Relaxed structures: Ca2SeTe

The amount of As in Ca2SeTe was varied, by putting it in place of one Se atom in cells of 40 and 16 atoms. In each cell the atoms and the lattice relaxed.

Ca2SeTe (P4/mmm), relaxed in r2SCAN+D3(BJ)-ATM (our DFT code):
{"group": "P4/mmm", "cell": {"a": 4.342, "c": 6.14}, "sites": [["Ca", "1a", 0, 0, 0], ["Ca", "1d", 0.5, 0.5, 0.5], ["Se", "1c", 0.5, 0.5, 0], ["Te", "1b", 0, 0, 0.5]]}

Ca2SeTe (P4/mmm), relaxed in HSE06 (VASP):
{"group": "P4/mmm", "cell": {"a": 4.372, "c": 6.177}, "sites": [["Ca", "1a", 0, 0, 0], ["Ca", "1d", 0.5, 0.5, 0.5], ["Se", "1c", 0.5, 0.5, 0], ["Te", "1b", 0, 0, 0.5]]}

As substituting for Se in Ca2SeTe (P4/mmm), 10% As, spin-polarized, relaxed in r2SCAN (our DFT code):
{"group": "I4/m", "cell": {"a": 13.819, "c": 12.374}, "sites": [["As", "2a", 0, 0, 0], ["Ca", "4c", 0, 0.5, 0], ["Ca", "4e", 0, 0, 0.2604], ["Ca", "8h", 0.0999, 0.1998, 0], ["Ca", "8h", 0.1006, 0.2022, 0.5], ["Ca", "16i", 0.1002, 0.6998, 0.2498], ["Se", "2b", 0, 0, 0.5], ["Se", "8h", 0.1002, 0.7004, 0.5], ["Se", "8h", 0.1006, 0.698, 0], ["Te", "4d", 0, 0.5, 0.25], ["Te", "16i", 0.0997, 0.1994, 0.2499]]}

As substituting for Se in Ca2SeTe (P4/mmm), 10% As, spin-polarized, relaxed in PBEsol (our DFT code) (doubtful):
{"group": "I4/m", "cell": {"a": 13.637, "c": 12.193}, "sites": [["As", "2a", 0, 0, 0], ["Ca", "4c", 0, 0.5, 0], ["Ca", "4e", 0, 0, 0.2486], ["Ca", "8h", 0.0993, 0.1982, 0], ["Ca", "8h", 0.0999, 0.2001, 0.5], ["Ca", "16i", 0.1, 0.7, 0.2499], ["Se", "2b", 0, 0, 0.5], ["Se", "8h", 0.1004, 0.7, 0.5], ["Se", "8h", 0.1005, 0.6985, 0], ["Te", "4d", 0, 0.5, 0.25], ["Te", "16i", 0.1, 0.2002, 0.2503]]}

As substituting for Se in Ca2SeTe (P4/mmm), 10% As, spin-polarized, relaxed in r2SCAN+D3(BJ)-ATM (our DFT code):
{"group": "I4/m", "cell": {"a": 13.741, "c": 12.302}, "sites": [["As", "2a", 0, 0, 0], ["Ca", "4c", 0, 0.5, 0], ["Ca", "4e", 0, 0, 0.2594], ["Ca", "8h", 0.1, 0.1999, 0], ["Ca", "8h", 0.1006, 0.2019, 0.5], ["Ca", "16i", 0.1002, 0.6998, 0.2498], ["Se", "2b", 0, 0, 0.5], ["Se", "8h", 0.1001, 0.7005, 0.5], ["Se", "8h", 0.1005, 0.6981, 0], ["Te", "4d", 0, 0.5, 0.25], ["Te", "16i", 0.0997, 0.1994, 0.2499]]}

As substituting for Se in Ca2SeTe (P4/mmm), 10% As, spin-polarized, relaxed in HSE06 (VASP):
{"group": "I4/m", "cell": {"a": 13.821, "c": 12.387}, "sites": [["As", "2a", 0, 0, 0], ["Ca", "4c", 0, 0.5, 0], ["Ca", "4e", 0, 0, 0.2622], ["Ca", "8h", 0.1001, 0.2001, 0], ["Ca", "8h", 0.1007, 0.2025, 0.5], ["Ca", "16i", 0.1002, 0.6998, 0.2497], ["Se", "2b", 0, 0, 0.5], ["Se", "8h", 0.1002, 0.7005, 0.5], ["Se", "8h", 0.1004, 0.698, 0], ["Te", "4d", 0, 0.5, 0.25], ["Te", "16i", 0.0996, 0.1993, 0.2499]]}

As substituting for Se in Ca2SeTe (P4/mmm), 25% As, spin-polarized, relaxed in r2SCAN (our DFT code):
{"group": "I4/mmm", "cell": {"a": 8.749, "c": 12.372}, "sites": [["As", "2b", 0, 0, 0.5], ["Ca", "4d", 0, 0.5, 0.25], ["Ca", "4e", 0, 0, 0.2433], ["Ca", "8h", 0.2489, 0.2489, 0.5], ["Se", "2a", 0, 0, 0], ["Se", "4c", 0, 0.5, 0], ["Te", "8f", 0.25, 0.25, 0.25]]}

As substituting for Se in Ca2SeTe (P4/mmm), 25% As, spin-polarized, relaxed in r2SCAN+D3(BJ)-ATM (our DFT code):
{"group": "I4/mmm", "cell": {"a": 8.701, "c": 12.294}, "sites": [["As", "2b", 0, 0, 0.5], ["Ca", "4d", 0, 0.5, 0.25], ["Ca", "4e", 0, 0, 0.2439], ["Ca", "8h", 0.2491, 0.2491, 0.5], ["Se", "2a", 0, 0, 0], ["Se", "4c", 0, 0.5, 0], ["Te", "8f", 0.25, 0.25, 0.25]]}

As substituting for Se in Ca2SeTe (P4/mmm), 25% As, spin-polarized, relaxed in HSE06 (VASP):
16
Lattice="4.3793 4.3793 6.2064 -4.378 4.378 -6.2064 -4.3793 -4.3793 6.2064" pbc="T T T"
Ca -2.189 2.189 -3.103
Ca -4.387 0.008 0
Se -2.189 2.189 0
Te -4.379 -0.001 3.103
Te 0 0 3.103
Ca -2.189 2.189 3.103
Te 0.001 4.379 3.103
Ca 2.19 2.19 3.227
Ca -4.358 -4.358 6.206
As -2.19 -2.19 6.206
Ca -4.37 -0.009 6.206
Ca -0.021 -0.021 6.206
Se -2.189 2.189 6.206
Se 2.19 2.19 6.206
Ca 2.19 2.19 9.186
Te 0 0 9.31
